Relaxed structures: Si

In pure Si, one Si atom in 32 was replaced by P, As or Sb. All runs used one cell of 32 atoms, in which the atoms and the lattice relaxed.

As substituting for Si in Si (Fd-3m), 1 in 32, relaxed in PBEsol (GPAW):
{"group": "I-43m", "cell": {"a": 10.88}, "sites": [["As", "2a", 0, 0, 0], ["Si", "6b", 0, 0, 0.5], ["Si", "8c", 0.1286, 0.1286, 0.1286], ["Si", "24g", 0.0016, 0.2506, 0.7494], ["Si", "24g", 0.1246, 0.375, 0.375]]}

Sb substituting for Si in Si (Fd-3m), 1 in 32, relaxed in PBEsol (GPAW):
{"group": "I-43m", "cell": {"a": 10.93}, "sites": [["Sb", "2a", 0, 0, 0], ["Si", "6b", 0, 0, 0.5], ["Si", "8c", 0.1356, 0.1356, 0.1356], ["Si", "24g", 0.0013, 0.2526, 0.7474], ["Si", "24g", 0.1238, 0.1238, 0.6247]]}
